Relaxed structures: Ge2Sb2Te5

Biaxial strain was applied to Ge2Sb2Te5 in the (001) plane. Positive strain is tensile. Indices refer to the conventional cell of the ordered crystal (Cm). On the tetragonal axes of the simpler crystal in which Ge and Sb aren't told apart, (001) is of the type {110}. The atoms and the rest of the lattice relaxed, so that the only stress is the imposed one.

Ge2Sb2Te5 (Cm), -1% biaxial strain in the (001) plane, relaxed in PBEsol (VASP):
{"group": "Cm", "cell": {"a": 13.222, "b": 5.95, "c": 9.383, "beta": 134.1}, "sites": [["Ge", "2a", 0.0867, 0, 0.366], ["Ge", "2a", 0.4854, 0, 0.9822], ["Sb", "2a", 0.1885, 0.5, 0.8011], ["Sb", "2a", 0.3176, 0, 0.2119], ["Te", "2a", 0.0027, 0, 0.0039], ["Te", "2a", 0.1121, 0.5, 0.4056], ["Te", "2a", 0.2037, 0, 0.8015], ["Te", "2a", 0.3072, 0.5, 0.2187], ["Te", "2a", 0.3961, 0, 0.609]]}

Ge2Sb2Te5 (Cm), -2% biaxial strain in the (001) plane, relaxed in PBEsol (VASP):
{"group": "Cm", "cell": {"a": 13.084, "b": 5.89, "c": 9.327, "beta": 133.45}, "sites": [["Ge", "2a", 0.086, 0, 0.3663], ["Ge", "2a", 0.4853, 0, 0.9818], ["Sb", "2a", 0.1881, 0.5, 0.7994], ["Sb", "2a", 0.3179, 0, 0.2126], ["Te", "2a", 0.0037, 0, 0.005], ["Te", "2a", 0.1142, 0.5, 0.4062], ["Te", "2a", 0.2031, 0, 0.8014], ["Te", "2a", 0.3061, 0.5, 0.2187], ["Te", "2a", 0.3955, 0, 0.6086]]}

Ge2Sb2Te5 (Cm), -3% biaxial strain in the (001) plane, relaxed in PBEsol (VASP):
{"group": "Cm", "cell": {"a": 12.95, "b": 5.83, "c": 9.274, "beta": 132.79}, "sites": [["Ge", "2a", 0.0851, 0, 0.3667], ["Ge", "2a", 0.4854, 0, 0.9809], ["Sb", "2a", 0.1875, 0.5, 0.7972], ["Sb", "2a", 0.3182, 0, 0.2127], ["Te", "2a", 0.0048, 0, 0.0066], ["Te", "2a", 0.1164, 0.5, 0.4071], ["Te", "2a", 0.2028, 0, 0.8017], ["Te", "2a", 0.305, 0.5, 0.2187], ["Te", "2a", 0.3949, 0, 0.6084]]}

Ge2Sb2Te5 (Cm), -3% biaxial strain in the (001) plane, other dimensions held, relaxed in PBEsol (VASP):
{"group": "Cm", "cell": {"a": 12.954, "b": 5.83, "c": 9.297, "beta": 133.82}, "sites": [["Ge", "2a", 0.0895, 0, 0.3698], ["Ge", "2a", 0.4829, 0, 0.9811], ["Sb", "2a", 0.1936, 0.5, 0.8056], ["Sb", "2a", 0.3211, 0, 0.2158], ["Te", "2a", 0.003, 0, 0.0029], ["Te", "2a", 0.1186, 0.5, 0.4078], ["Te", "2a", 0.1944, 0, 0.7936], ["Te", "2a", 0.3037, 0.5, 0.2181], ["Te", "2a", 0.3933, 0, 0.6054]]}
